Tetragonal TaVIr6Al4 from first principles

TaVIr6Al4 was modelled from TaIr3Al2 (P4/mmm) by replacing 50% of the Ta by V in an ordered pattern.

Method
Our DFT code relaxed the cell in r2SCAN, with our DFT code's soft PAW datasets, plane waves to 500 eV, Gaussian smearing of 0.1 eV. A copy was also relaxed with the hybrid HSE06 (our DFT code) and PBEsol (our DFT code).

Computing times, on virtual CPUs of a shared AMD EPYC server
Method | k-points | One run
r2SCAN (our DFT code) | 8×8×8 | 81 s on 1 CPU
r2SCAN (VASP) | 8×8×8 | not given
PBEsol (our DFT code) | 8×8×8 | 48 s on 1 CPU
r2SCAN+D3(BJ)-ATM (our DFT code) | 8×8×8 | 45 s on 1 CPU
HSE06 (our DFT code) | 8×8×8 | 49 s on 16 CPUs
HISS (our DFT code) | 8×8×8 | 39 s on 16 CPUs
PBEsol+DMFT (w2dynamics) | 8×8×8 | not given
One run is the wall time to compute the 12-atom cell from scratch, at fixed geometry with those k-points, plus any analysis of its bands, orbitals and charges, which differs between methods. DMFT's k-points and times are for primitive cells, which can have fewer atoms, and one run covers its bands and all the iterations of its loop.

Bulk TaVIr6Al4 was computed without spin, since parallel spins gain little or nothing in it. At its relaxed geometry under PBEsol, an antiparallel start keeps its moments and ends about 5 meV per magnetic atom lower, which may be the k-mesh's error, so whether it is magnetic is left open. HSE06 tends to make a metal's bands too wide and its moments too large, so a GGA is often nearer to measurement. The density of states is a broadened average over interpolated bands, and can be 20% or more from the value at the Fermi level itself.

Properties
Property | r2SCAN | HSE06 | PBEsol
Formation energy (eV/atom) | −0.916 | −1.029 | −0.820
Volume per atom (Å³) | 13.87 | 13.77 | 13.77
Bulk modulus (GPa) | n/a | n/a | 265
Density of states within 0.4 eV of E_F (states/eV per atom) | 0.35 | 0.25 | 0.37
Shear modulus (GPa) | n/a | n/a | 143
Debye temperature from elasticity (K) | n/a | n/a | 426

It has no band gap in r2SCAN, and the states at the Fermi level are mainly V d and Ir d. It has none in HSE06 or HISS either. Dynamical mean-field theory (PBEsol+DMFT in w2dynamics; U = 4.9 eV and J = 0.64 eV on V d) describes the paramagnet at 600 K. Such results depend on U and J. The paramagnet is a Fermi liquid. It has a mass enhancement of 1.3 and no large unscreened d moment.

Stability
At 0 K, r2SCAN finds no imaginary vibration at the zone centre. Its r2SCAN energy of mixing from TaIr3Al2 and VIr3Al2 in the P4/mmm structure is −5 meV/atom.

Structure
The crystal is tetragonal (I4/mmm). Its primitive cell in extended XYZ format, in Å:
12
Lattice="-2.8906 2.8906 0 -2.8906 -2.8906 0 2.8906 0 9.9628" pbc="T T T"
Al 0 0 3.398
Al -2.891 0 3.41
Al 0 0 6.553
Al -2.891 0 6.564
V 0 0 0
Ta -2.891 0 0
Ir -1.445 -1.445 4.981
Ir -1.445 1.445 4.981
Ir -1.445 -1.445 1.845
Ir -1.445 1.445 1.845
Ir -1.445 -1.445 8.118
Ir -1.445 1.445 8.118